Relaxed structures: Y3Ru2In

In Y3Ru2In, every In atom was replaced by Al, Sn or Pb. Each began in the structure of Y3Ru2In, and the atoms and the lattice relaxed within its symmetry.

Y3Ru2In (P4/mmm), relaxed in PBEsol (our DFT code):
{"group": "P4/mmm", "cell": {"a": 3.422, "c": 10.874}, "sites": [["In", "1d", 0.5, 0.5, 0.5], ["Ru", "2h", 0.5, 0.5, 0.157], ["Y", "1a", 0, 0, 0], ["Y", "2g", 0, 0, 0.3007]]}

Y3Ru2In (P4/mmm), relaxed in LDA (GPAW):
{"group": "P4/mmm", "cell": {"a": 3.385, "c": 10.733}, "sites": [["In", "1d", 0.5, 0.5, 0.5], ["Ru", "2h", 0.5, 0.5, 0.1571], ["Y", "1a", 0, 0, 0], ["Y", "2g", 0, 0, 0.3018]]}

Y3Ru2In (P4/mmm), relaxed in TM (VASP):
{"group": "P4/mmm", "cell": {"a": 3.454, "c": 10.828}, "sites": [["In", "1d", 0.5, 0.5, 0.5], ["Ru", "2h", 0.5, 0.5, 0.1577], ["Y", "1a", 0, 0, 0], ["Y", "2g", 0, 0, 0.3039]]}

Y3Ru2In (P4/mmm), relaxed in HSE12s+SOC (our DFT code):
{"group": "P4/mmm", "cell": {"a": 3.462, "c": 10.922}, "sites": [["In", "1d", 0.5, 0.5, 0.5], ["Ru", "2h", 0.5, 0.5, 0.1571], ["Y", "1a", 0, 0, 0], ["Y", "2g", 0, 0, 0.2997]]}

Y3Ru2Al (P4/mmm), relaxed in r2SCAN (our DFT code):
{"group": "P4/mmm", "cell": {"a": 3.46, "c": 10.516}, "sites": [["Al", "1d", 0.5, 0.5, 0.5], ["Ru", "2h", 0.5, 0.5, 0.1643], ["Y", "1a", 0, 0, 0], ["Y", "2g", 0, 0, 0.3139]]}

Y3Ru2Al (P4/mmm), relaxed in HSE12s+SOC (our DFT code):
{"group": "P4/mmm", "cell": {"a": 3.456, "c": 10.471}, "sites": [["Al", "1d", 0.5, 0.5, 0.5], ["Ru", "2h", 0.5, 0.5, 0.1642], ["Y", "1a", 0, 0, 0], ["Y", "2g", 0, 0, 0.3129]]}

Y3Ru2Al (P4/mmm), relaxed in HSE06 (our DFT code):
{"group": "P4/mmm", "cell": {"a": 3.459, "c": 10.458}, "sites": [["Al", "1d", 0.5, 0.5, 0.5], ["Ru", "2h", 0.5, 0.5, 0.1648], ["Y", "1a", 0, 0, 0], ["Y", "2g", 0, 0, 0.3129]]}

Y3Ru2Al (P4/mmm), relaxed in LDA (SIESTA):
{"group": "P4/mmm", "cell": {"a": 3.397, "c": 10.268}, "sites": [["Al", "1d", 0.5, 0.5, 0.5], ["Ru", "2h", 0.5, 0.5, 0.1654], ["Y", "1a", 0, 0, 0], ["Y", "2g", 0, 0, 0.3156]]}

Y3Ru2Sn (P4/mmm), relaxed in r2SCAN (our DFT code):
{"group": "P4/mmm", "cell": {"a": 3.506, "c": 10.661}, "sites": [["Ru", "2h", 0.5, 0.5, 0.1597], ["Sn", "1d", 0.5, 0.5, 0.5], ["Y", "1a", 0, 0, 0], ["Y", "2g", 0, 0, 0.3049]]}

Y3Ru2Sn (P4/mmm), relaxed in HSE12s+SOC (our DFT code):
{"group": "P4/mmm", "cell": {"a": 3.503, "c": 10.572}, "sites": [["Ru", "2h", 0.5, 0.5, 0.1605], ["Sn", "1d", 0.5, 0.5, 0.5], ["Y", "1a", 0, 0, 0], ["Y", "2g", 0, 0, 0.3056]]}

Y3Ru2Sn (P4/mmm), relaxed in HSE06 (our DFT code):
{"group": "P4/mmm", "cell": {"a": 3.504, "c": 10.571}, "sites": [["Ru", "2h", 0.5, 0.5, 0.1606], ["Sn", "1d", 0.5, 0.5, 0.5], ["Y", "1a", 0, 0, 0], ["Y", "2g", 0, 0, 0.3055]]}

Y3Ru2Sn (P4/mmm), relaxed in LDA (SIESTA):
{"group": "P4/mmm", "cell": {"a": 3.424, "c": 10.545}, "sites": [["Ru", "2h", 0.5, 0.5, 0.1583], ["Sn", "1d", 0.5, 0.5, 0.5], ["Y", "1a", 0, 0, 0], ["Y", "2g", 0, 0, 0.3041]]}

Y3Ru2Pb (P4/mmm), relaxed in LDA (GPAW):
{"group": "P4/mmm", "cell": {"a": 3.324, "c": 11.485}, "sites": [["Pb", "1d", 0.5, 0.5, 0.5], ["Ru", "2h", 0.5, 0.5, 0.1483], ["Y", "1a", 0, 0, 0], ["Y", "2g", 0, 0, 0.2886]]}

Y3Ru2Pb (P4/mmm), relaxed in r2SCAN (our DFT code):
{"group": "P4/mmm", "cell": {"a": 3.418, "c": 11.614}, "sites": [["Pb", "1d", 0.5, 0.5, 0.5], ["Ru", "2h", 0.5, 0.5, 0.1495], ["Y", "1a", 0, 0, 0], ["Y", "2g", 0, 0, 0.2882]]}

Y3Ru2Pb (P4/mmm), relaxed in HSE12s+SOC (our DFT code):
{"group": "P4/mmm", "cell": {"a": 3.467, "c": 11.074}, "sites": [["Pb", "1d", 0.5, 0.5, 0.5], ["Ru", "2h", 0.5, 0.5, 0.1542], ["Y", "1a", 0, 0, 0], ["Y", "2g", 0, 0, 0.2958]]}

Y3Ru2Pb (P4/mmm), relaxed in HSE06 (our DFT code):
{"group": "P4/mmm", "cell": {"a": 3.469, "c": 11.089}, "sites": [["Pb", "1d", 0.5, 0.5, 0.5], ["Ru", "2h", 0.5, 0.5, 0.1541], ["Y", "1a", 0, 0, 0], ["Y", "2g", 0, 0, 0.2951]]}

Y3Ru2Al (P4/mmm), held on the lattice of Y3Ru2In, relaxed in PBEsol (our DFT code):
{"group": "P4/mmm", "cell": {"a": 3.422, "c": 10.874}, "sites": [["Al", "1d", 0.5, 0.5, 0.5], ["Ru", "2h", 0.5, 0.5, 0.1609], ["Y", "1a", 0, 0, 0], ["Y", "2g", 0, 0, 0.308]]}

Y3Ru2Al (P4/mmm), held on the lattice of Y3Ru2In, relaxed in r2SCAN (our DFT code):
{"group": "P4/mmm", "cell": {"a": 3.465, "c": 10.962}, "sites": [["Al", "1d", 0.5, 0.5, 0.5], ["Ru", "2h", 0.5, 0.5, 0.161], ["Y", "1a", 0, 0, 0], ["Y", "2g", 0, 0, 0.3085]]}

Y3Ru2Al (P4/mmm), held on the lattice of Y3Ru2In, relaxed in HSE12s+SOC (our DFT code):
{"group": "P4/mmm", "cell": {"a": 3.462, "c": 10.921}, "sites": [["Al", "1d", 0.5, 0.5, 0.5], ["Ru", "2h", 0.5, 0.5, 0.1609], ["Y", "1a", 0, 0, 0], ["Y", "2g", 0, 0, 0.3075]]}

Y3Ru2Al (P4/mmm), held on the lattice of Y3Ru2In, relaxed in HSE06 (our DFT code):
{"group": "P4/mmm", "cell": {"a": 3.464, "c": 10.909}, "sites": [["Al", "1d", 0.5, 0.5, 0.5], ["Ru", "2h", 0.5, 0.5, 0.1616], ["Y", "1a", 0, 0, 0], ["Y", "2g", 0, 0, 0.3073]]}

Y3Ru2Al (P4/mmm), held on the lattice of Y3Ru2In, relaxed in LDA (SIESTA):
{"group": "P4/mmm", "cell": {"a": 3.393, "c": 10.737}, "sites": [["Al", "1d", 0.5, 0.5, 0.5], ["Ru", "2h", 0.5, 0.5, 0.1615], ["Y", "1a", 0, 0, 0], ["Y", "2g", 0, 0, 0.3092]]}
